Relaxed structures: Sb2CO5

In Sb2CO5, every Sb atom was replaced by P, Sc or As. Each began in the structure of Sb2CO5, and the atoms and the lattice relaxed within its symmetry.

P2CO5 (Imm2), unstable to distortion according to a learned potential, relaxed in PBE+D3(BJ) (VASP):
{"group": "Imm2", "cell": {"a": 2.729, "b": 4.893, "c": 14.045}, "sites": [["C", "2b", 0, 0.5, 0.3469], ["O", "2a", 0, 0, 0.1481], ["O", "2a", 0, 0, 0.5512], ["O", "2b", 0, 0.5, 0.4375], ["O", "4d", 0, 0.2726, 0.2973], ["P", "2b", 0, 0.5, 0.7235], ["P", "2b", 0, 0.5, 0.9804]]}

As2CO5 (Imm2), unstable to distortion according to a learned potential, relaxed in PBE+D3(BJ) (VASP):
{"group": "Imm2", "cell": {"a": 3.113, "b": 4.509, "c": 13.252}, "sites": [["As", "2b", 0, 0.5, 0.0316], ["As", "2b", 0, 0.5, 0.6992], ["C", "2b", 0, 0.5, 0.3371], ["O", "2a", 0, 0, 0.0961], ["O", "2a", 0, 0, 0.6143], ["O", "2b", 0, 0.5, 0.4325], ["O", "4d", 0, 0.2549, 0.2857]]}

As2CO5 (Imm2), held on the lattice of Sb2CO5, relaxed in PBE+D3(BJ) (VASP):
{"group": "Imm2", "cell": {"a": 3.43, "b": 4.514, "c": 13.471}, "sites": [["As", "2b", 0, 0.5, 0.0476], ["As", "2b", 0, 0.5, 0.701], ["C", "2b", 0, 0.5, 0.3317], ["O", "2a", 0, 0, 0.1005], ["O", "2a", 0, 0, 0.6186], ["O", "2b", 0, 0.5, 0.4249], ["O", "4d", 0, 0.2554, 0.279]]}
